Crystal record: Ti2NbNi3 (Amm2)

This crystal was derived from Ti2NbCo3 (Amm2; itself made from Ti by substitution) by replacing Co by Ni.

How was it computed?
Structure relaxed by PBEsol in the program VASP. Relaxed separately: the machine-learned potential PET-OMat-S.

Computing times, on virtual CPUs of a shared Intel Xeon server
Method | k-points | One run
PBEsol (VASP) | 13×9×13 | 2.6 min on 6 CPUs
r2SCAN (VASP) | 13×9×13 | 8.9 min on 6 CPUs
PET-OMat-S | n/a | under 1 s on 1 CPU
One run is the wall time to compute the 6-atom cell from scratch, at fixed geometry with those k-points, plus any analysis of its bands, orbitals and charges, which differs between methods.

A machine-learned potential finds that this structure, once disturbed, distorts and gains at least 26 meV per atom. The properties listed below are for a state with no moment on Ni. The density of states is a broadened average over interpolated bands, and can be 20% or more from the value at the Fermi level itself.

What does the calculation predict?
Property | Method and value
Formation energy (eV/atom) | PBEsol gives −0.076, PET-OMat-S gives −0.065
Volume per atom (Å³) | PBEsol gives 13.35, PET-OMat-S gives 13.95
Bulk modulus (GPa) | PET-OMat-S gives 150
Density of states at E_F (states/eV per atom) | PBEsol gives 0.92

It has no band gap in PBEsol, and the states at the Fermi level are mainly Ni d and Ti d.

What is known of its stability?
At 0 K, PET-OMat-S finds no imaginary vibration in a supercell of 48 atoms.

Where are the atoms?
The crystal is orthorhombic (Amm2). Its primitive cell in POSCAR format:
Ti2NbNi3
1.0
0 -2.6546 0
4.2961 0 0
0 1.3273 7.0219
Ti Ni Nb
2 3 1
Direct
0.8704 0 0.7408
0.4447 0.5 0.8895
0.2238 0 0.4475
0.7743 0.5 0.5486
0.124 0.5 0.2479
0.5628 0 0.1256